Relaxed structures: NiCu3

In NiCu3, every Cu atom was replaced by Zn or Ir. Each began in the structure of NiCu3, and the atoms and the lattice relaxed within its symmetry.

NiCu3 (P4/mmm), relaxed in LDA (VASP):
{"group": "P4/mmm", "cell": {"a": 2.475, "c": 6.974}, "sites": [["Cu", "1a", 0, 0, 0], ["Cu", "2h", 0.5, 0.5, 0.2546], ["Ni", "1b", 0, 0, 0.5]]}

NiZn3 (P4/mmm), unstable to distortion according to a learned potential, relaxed in PBEsol (our DFT code):
{"group": "P4/mmm", "cell": {"a": 2.803, "c": 6.468}, "sites": [["Ni", "1b", 0, 0, 0.5], ["Zn", "1a", 0, 0, 0], ["Zn", "2h", 0.5, 0.5, 0.2737]]}

NiZn3 (P4/mmm), unstable to distortion according to a learned potential, relaxed in LDA (VASP):
{"group": "P4/mmm", "cell": {"a": 2.773, "c": 6.394}, "sites": [["Ni", "1b", 0, 0, 0.5], ["Zn", "1a", 0, 0, 0], ["Zn", "2h", 0.5, 0.5, 0.2732]]}

NiZn3 (P4/mmm), unstable to distortion according to a learned potential, relaxed in r2SCAN (our DFT code):
{"group": "P4/mmm", "cell": {"a": 2.82, "c": 6.456}, "sites": [["Ni", "1b", 0, 0, 0.5], ["Zn", "1a", 0, 0, 0], ["Zn", "2h", 0.5, 0.5, 0.2744]]}

NiIr3 (P4/mmm), relaxed in LDA (VASP):
{"group": "P4/mmm", "cell": {"a": 2.687, "c": 7.229}, "sites": [["Ir", "1a", 0, 0, 0], ["Ir", "2h", 0.5, 0.5, 0.2625], ["Ni", "1b", 0, 0, 0.5]]}

NiZn3 (P4/mmm), held on the lattice of NiCu3, relaxed in PBEsol (our DFT code):
{"group": "P4/mmm", "cell": {"a": 2.501, "c": 7.053}, "sites": [["Ni", "1b", 0, 0, 0.5], ["Zn", "1a", 0, 0, 0], ["Zn", "2h", 0.5, 0.5, 0.2666]]}

NiZn3 (P4/mmm), held on the lattice of NiCu3, relaxed in LDA (VASP):
{"group": "P4/mmm", "cell": {"a": 2.475, "c": 6.974}, "sites": [["Ni", "1b", 0, 0, 0.5], ["Zn", "1a", 0, 0, 0], ["Zn", "2h", 0.5, 0.5, 0.2663]]}

NiZn3 (P4/mmm), held on the lattice of NiCu3, relaxed in r2SCAN (our DFT code):
{"group": "P4/mmm", "cell": {"a": 2.509, "c": 7.076}, "sites": [["Ni", "1b", 0, 0, 0.5], ["Zn", "1a", 0, 0, 0], ["Zn", "2h", 0.5, 0.5, 0.2672]]}
